Computed properties of Mn2Pd3Al (P4mm)

This crystal was derived from Mn2Au3Al (P4mm) by replacing Au by Pd.

The geometry is from PBEsol (GPAW, 550 eV cutoff) under symmetry constraints. Single-point runs followed with r2SCAN (Quantum ESPRESSO) and mBEEF (VASP). Values from the machine-learned potential PET-OMat-S follow a separate relaxation.

Computing times, on virtual CPUs of a shared Intel Xeon server
Method | k-points | One run
PBEsol (GPAW) | 11×11×4 | 2.7 min on 4 CPUs
r2SCAN (Quantum ESPRESSO) | 11×11×4 | not given
mBEEF (VASP) | 11×11×4 | not given
PET-OMat-S | n/a | under 1 s on 1 CPU
PBEsol+DMFT (w2dynamics) | 14×14×6 | not given
One run is the wall time to compute the 6-atom cell from scratch, at fixed geometry with those k-points, plus any analysis of its bands, orbitals and charges, which differs between methods. DMFT's k-points and times are for primitive cells, which can have fewer atoms, and one run covers its bands and all the iterations of its loop.

A machine-learned potential finds that this structure, once disturbed, distorts and gains at least 7 meV per atom. The formation energy's elemental references include antiferromagnetic fcc Mn. mBEEF is a meta-GGA that was fitted to molecules, solids and adsorption together. The density of states is a broadened average over interpolated bands, and can be 20% or more from the value at the Fermi level itself. Bulk Mn2Pd3Al was computed with parallel spins. At its relaxed geometry under PBEsol, one antiparallel start ends about 60 meV per magnetic atom higher, and no other order was tried.

The crystal is tetragonal (P4mm). Its primitive cell in POSCAR format:
Mn2Pd3Al
1.0
3.1967 0 0
0 3.1967 0
0 0 8.4144
Al Mn Pd
1 2 3
Direct
0.5 0.5 0.829
0 0 0.0053
0.5 0.5 0.4889
0 0 0.3361
0 0 0.6757
0.5 0.5 0.1453

At 0 K, PET-OMat-S finds it unstable against strain.

Formation energy (eV/atom): PBEsol gives −0.257, PET-OMat-S gives −0.345
Spin moment per atom (μB): PBEsol gives 1.30, r2SCAN gives 1.44, mBEEF gives 1.42
Volume per atom (Å³): PBEsol gives 14.33, PET-OMat-S gives 15.02
Density of states at E_F (states/eV per atom): PBEsol gives 0.53, r2SCAN gives 0.44, mBEEF gives 0.48

It has no band gap in PBEsol, and the states at the Fermi level are mainly Mn d and Pd d. Dynamical mean-field theory (PBEsol+DMFT in w2dynamics; U = 6 eV and J = 0.76 eV on Mn d; U = 5.1 eV and J = 0.7 eV on Pd d) describes the paramagnet at 600 K. Such results depend on U and J. The paramagnet is a bad metal, in which d electrons of Mn scatter too strongly to form quasiparticles, so it has no mass enhancement. It has unscreened d moments of up to 3.9 μB.